Relaxed structures: SrMgRh4

The amount of Cu in SrMgRh4 was varied, by putting it in place of one Rh atom in cells of 48, 24 and 6 atoms. In each cell the atoms and the lattice relaxed.

SrMgRh4 (F-43m), relaxed in LDA (GPAW):
{"group": "F-43m", "cell": {"a": 7.386}, "sites": [["Mg", "4c", 0.25, 0.25, 0.25], ["Rh", "16e", 0.1244, 0.1244, 0.6244], ["Sr", "4a", 0, 0, 0]]}

SrMgRh4 (F-43m), relaxed in MS2 (VASP):
{"group": "F-43m", "cell": {"a": 7.455}, "sites": [["Mg", "4c", 0.25, 0.25, 0.25], ["Rh", "16e", 0.1244, 0.1244, 0.6244], ["Sr", "4a", 0, 0, 0]]}

SrMgRh4 (F-43m), relaxed in OFR2 (VASP):
{"group": "F-43m", "cell": {"a": 7.452}, "sites": [["Mg", "4c", 0.25, 0.25, 0.25], ["Rh", "16e", 0.1244, 0.1244, 0.6244], ["Sr", "4a", 0, 0, 0]]}

SrMgRh4 (F-43m), relaxed in HSE06 (our DFT code):
{"group": "F-43m", "cell": {"a": 7.463}, "sites": [["Mg", "4c", 0.25, 0.25, 0.25], ["Rh", "16e", 0.1244, 0.1244, 0.6244], ["Sr", "4a", 0, 0, 0]]}

SrMgRh4 (F-43m), relaxed in HSE12 (our DFT code):
{"group": "F-43m", "cell": {"a": 7.452}, "sites": [["Mg", "4c", 0.25, 0.25, 0.25], ["Rh", "16e", 0.1244, 0.1244, 0.6244], ["Sr", "4a", 0, 0, 0]]}

Cu substituting for Rh in SrMgRh4 (F-43m), 3.12% Cu, relaxed in r2SCAN (our DFT code):
{"group": "R3m", "cell": {"a": 10.589, "c": 25.85}, "sites": [["Cu", "3a", 0, 0, 0.1875], ["Mg", "3a", 0, 0, 0.3761], ["Mg", "3a", 0, 0, 0.8732], ["Mg", "9b", 0.1667, 0.3334, 0.7077], ["Mg", "9b", 0.1698, 0.3397, 0.2096], ["Rh", "3a", 0, 0, 0.6879], ["Rh", "9b", 0.0823, 0.1646, 0.1021], ["Rh", "9b", 0.0839, 0.1678, 0.605], ["Rh", "9b", 0.1643, 0.0822, 0.2706], ["Rh", "9b", 0.1645, 0.0822, 0.7719], ["Rh", "9b", 0.1667, 0.3334, 0.0209], ["Rh", "9b", 0.1675, 0.3351, 0.5211], ["Rh", "18c", 0.0835, 0.4162, 0.6036], ["Rh", "18c", 0.0874, 0.4198, 0.1044], ["Sr", "3a", 0, 0, 0.5013], ["Sr", "3a", 0, 0, 0.9983], ["Sr", "9b", 0.0004, 0.5002, 0.0007], ["Sr", "9b", 0.1686, 0.3371, 0.8328]]}

Cu substituting for Rh in SrMgRh4 (F-43m), 3.12% Cu, relaxed in PBEsol (our DFT code):
{"group": "R3m", "cell": {"a": 10.518, "c": 25.69}, "sites": [["Cu", "3a", 0, 0, 0.1874], ["Mg", "3a", 0, 0, 0.3759], ["Mg", "3a", 0, 0, 0.8737], ["Mg", "9b", 0.0003, 0.5001, 0.3746], ["Mg", "9b", 0.1696, 0.3392, 0.2093], ["Rh", "3a", 0, 0, 0.688], ["Rh", "9b", 0.0825, 0.165, 0.1025], ["Rh", "9b", 0.0838, 0.1676, 0.6047], ["Rh", "9b", 0.1644, 0.0822, 0.2706], ["Rh", "9b", 0.165, 0.0825, 0.7717], ["Rh", "9b", 0.1668, 0.3336, 0.0209], ["Rh", "9b", 0.1671, 0.3342, 0.5211], ["Rh", "18c", 0.0838, 0.4165, 0.6037], ["Rh", "18c", 0.0863, 0.4188, 0.1044], ["Sr", "3a", 0, 0, 0.5009], ["Sr", "3a", 0, 0, 0.9987], ["Sr", "9b", 0.0003, 0.5002, 0.0005], ["Sr", "9b", 0.1683, 0.3366, 0.833]]}

Cu substituting for Rh in SrMgRh4 (F-43m), 3.12% Cu, relaxed in HSE06 (our DFT code):
{"group": "R3m", "cell": {"a": 10.561, "c": 25.791}, "sites": [["Cu", "3a", 0, 0, 0.1873], ["Mg", "3a", 0, 0, 0.3755], ["Mg", "3a", 0, 0, 0.8734], ["Mg", "9b", 0.1675, 0.3349, 0.7073], ["Mg", "9b", 0.1706, 0.3411, 0.2106], ["Rh", "3a", 0, 0, 0.6878], ["Rh", "9b", 0.0819, 0.1639, 0.1008], ["Rh", "9b", 0.084, 0.168, 0.6055], ["Rh", "9b", 0.1629, 0.0815, 0.7728], ["Rh", "9b", 0.1642, 0.0821, 0.2713], ["Rh", "9b", 0.1674, 0.3348, 0.0207], ["Rh", "9b", 0.1683, 0.3366, 0.5211], ["Rh", "18c", 0.0837, 0.4166, 0.6032], ["Rh", "18c", 0.0908, 0.4231, 0.1043], ["Sr", "3a", 0, 0, 0.5024], ["Sr", "3a", 0, 0, 0.9977], ["Sr", "9b", 0.1668, 0.3337, 0.3344], ["Sr", "9b", 0.169, 0.338, 0.8325]]}

Cu substituting for Rh in SrMgRh4 (F-43m), 3.12% Cu, relaxed in HSE12 (our DFT code):
{"group": "R3m", "cell": {"a": 10.549, "c": 25.754}, "sites": [["Cu", "3a", 0, 0, 0.8127], ["Mg", "3a", 0, 0, 0.1264], ["Mg", "3a", 0, 0, 0.6249], ["Mg", "9b", 0.0022, 0.5011, 0.6261], ["Mg", "9b", 0.0079, 0.5039, 0.1226], ["Rh", "3a", 0, 0, 0.3122], ["Rh", "9b", 0.0019, 0.501, 0.3126], ["Rh", "9b", 0.0041, 0.5021, 0.8123], ["Rh", "9b", 0.0813, 0.1626, 0.2269], ["Rh", "9b", 0.082, 0.1641, 0.7286], ["Rh", "9b", 0.1638, 0.0819, 0.8993], ["Rh", "9b", 0.1681, 0.084, 0.3944], ["Rh", "18c", 0.0004, 0.2498, 0.0636], ["Rh", "18c", 0.0011, 0.2433, 0.5625], ["Sr", "3a", 0, 0, 0.0023], ["Sr", "3a", 0, 0, 0.4975], ["Sr", "9b", 0.0006, 0.5003, 0.9989], ["Sr", "9b", 0.005, 0.5025, 0.5008]]}

Cu substituting for Rh in SrMgRh4 (F-43m), 6.25% Cu, relaxed in r2SCAN (our DFT code):
{"group": "R3m", "cell": {"a": 10.596, "c": 12.879}, "sites": [["Cu", "3a", 0, 0, 0.376], ["Mg", "3a", 0, 0, 0.7483], ["Mg", "9b", 0.006, 0.503, 0.7506], ["Rh", "9b", 0.0005, 0.5003, 0.3756], ["Rh", "9b", 0.0819, 0.1639, 0.5425], ["Rh", "9b", 0.165, 0.0825, 0.2064], ["Rh", "18c", 0.0008, 0.2483, 0.8751], ["Sr", "3a", 0, 0, 0.9988], ["Sr", "9b", 0.0026, 0.5013, 0.0003]]}

Cu substituting for Rh in SrMgRh4 (F-43m), 6.25% Cu, relaxed in PBEsol (our DFT code):
{"group": "R3m", "cell": {"a": 10.522, "c": 12.805}, "sites": [["Cu", "3a", 0, 0, 0.3758], ["Mg", "3a", 0, 0, 0.7489], ["Mg", "9b", 0.0053, 0.5027, 0.7507], ["Rh", "9b", 0.0005, 0.5003, 0.3755], ["Rh", "9b", 0.082, 0.1641, 0.5424], ["Rh", "9b", 0.1652, 0.0826, 0.2066], ["Rh", "18c", 0.0007, 0.2485, 0.875], ["Sr", "3a", 0, 0, 0.999], ["Sr", "9b", 0.0025, 0.5013, 0.0003]]}

Cu substituting for Rh in SrMgRh4 (F-43m), 6.25% Cu, relaxed in HSE06 (our DFT code):
{"group": "R3m", "cell": {"a": 10.568, "c": 12.87}, "sites": [["Cu", "3a", 0, 0, 0.3761], ["Mg", "3a", 0, 0, 0.7475], ["Mg", "9b", 0.0087, 0.5043, 0.7515], ["Rh", "9b", 0.0007, 0.5004, 0.3753], ["Rh", "9b", 0.0816, 0.1631, 0.5446], ["Rh", "9b", 0.1646, 0.0823, 0.2043], ["Rh", "18c", 0.0008, 0.246, 0.8748], ["Sr", "3a", 0, 0, 0.9987], ["Sr", "9b", 0.0032, 0.5016, 0.0006]]}

Cu substituting for Rh in SrMgRh4 (F-43m), 6.25% Cu, relaxed in HSE12 (our DFT code):
{"group": "R3m", "cell": {"a": 10.554, "c": 12.858}, "sites": [["Cu", "3a", 0, 0, 0.3762], ["Mg", "3a", 0, 0, 0.7472], ["Mg", "9b", 0.0091, 0.5045, 0.7517], ["Rh", "9b", 0.0008, 0.5004, 0.3753], ["Rh", "9b", 0.0814, 0.1629, 0.5449], ["Rh", "9b", 0.1645, 0.0822, 0.2042], ["Rh", "18c", 0.0008, 0.2453, 0.8747], ["Sr", "3a", 0, 0, 0.999], ["Sr", "9b", 0.0032, 0.5016, 0.0006]]}

Cu substituting for Rh in SrMgRh4 (F-43m), 25% Cu, relaxed in r2SCAN (our DFT code):
6
Lattice="0 3.7707 3.7707 3.661 0.1097 3.661 3.7707 3.7707 0" pbc="T T T"
Rh 2.788 2.876 2.788
Rh 4.665 4.754 2.788
Sr 3.772 7.54 3.772
Cu 4.609 2.932 4.609
Rh 2.788 4.754 4.665
Mg 5.586 5.726 5.586

Cu substituting for Rh in SrMgRh4 (F-43m), 25% Cu, relaxed in PBEsol (our DFT code):
6
Lattice="0 3.7393 3.7393 3.6443 0.095 3.6443 3.7393 3.7393 0" pbc="T T T"
Rh 2.771 2.844 2.771
Rh 4.634 4.707 2.771
Sr 3.74 7.477 3.74
Cu 4.585 2.893 4.585
Rh 2.771 4.707 4.634
Mg 5.542 5.676 5.542

Cu substituting for Rh in SrMgRh4 (F-43m), 25% Cu, relaxed in LDA (GPAW):
6
Lattice="0 3.7095 3.7095 3.6186 0.0909 3.6186 3.7095 3.7095 0" pbc="T T T"
Rh 2.751 2.821 2.751
Rh 4.598 4.668 2.751
Sr 3.71 7.418 3.71
Cu 4.552 2.867 4.552
Rh 2.751 4.668 4.598
Mg 5.5 5.629 5.5

Cu substituting for Rh in SrMgRh4 (F-43m), 25% Cu, relaxed in MS2 (VASP):
6
Lattice="0 3.7477 3.7477 3.6514 0.0963 3.6514 3.7477 3.7477 0" pbc="T T T"
Rh 2.778 2.853 2.778
Rh 4.642 4.718 2.778
Sr 3.749 7.495 3.749
Cu 4.594 2.901 4.594
Rh 2.778 4.718 4.642
Mg 5.555 5.688 5.555

Cu substituting for Rh in SrMgRh4 (F-43m), 25% Cu, relaxed in OFR2 (VASP):
6
Lattice="0 3.7469 3.7469 3.6508 0.0961 3.6508 3.7469 3.7469 0" pbc="T T T"
Rh 2.776 2.852 2.776
Rh 4.642 4.718 2.776
Sr 3.748 7.492 3.748
Cu 4.593 2.901 4.593
Rh 2.776 4.718 4.642
Mg 5.555 5.686 5.555

Cu substituting for Rh in SrMgRh4 (F-43m), 25% Cu, relaxed in HSE06 (our DFT code):
6
Lattice="0 3.7696 3.7696 3.6609 0.1087 3.6609 3.7696 3.7696 0" pbc="T T T"
Rh 2.79 2.877 2.79
Rh 4.663 4.75 2.79
Sr 3.659 0.111 3.659
Cu 4.612 2.928 4.612
Rh 2.79 4.75 4.663
Mg 5.582 5.727 5.582

Cu substituting for Rh in SrMgRh4 (F-43m), 25% Cu, relaxed in HSE12 (our DFT code):
6
Lattice="0 3.7673 3.7673 3.6552 0.1121 3.6552 3.7673 3.7673 0" pbc="T T T"
Rh 2.787 2.877 2.787
Rh 4.657 4.747 2.787
Sr 3.651 0.117 3.651
Cu 4.607 2.928 4.607
Rh 2.787 4.747 4.657
Mg 5.578 5.724 5.578
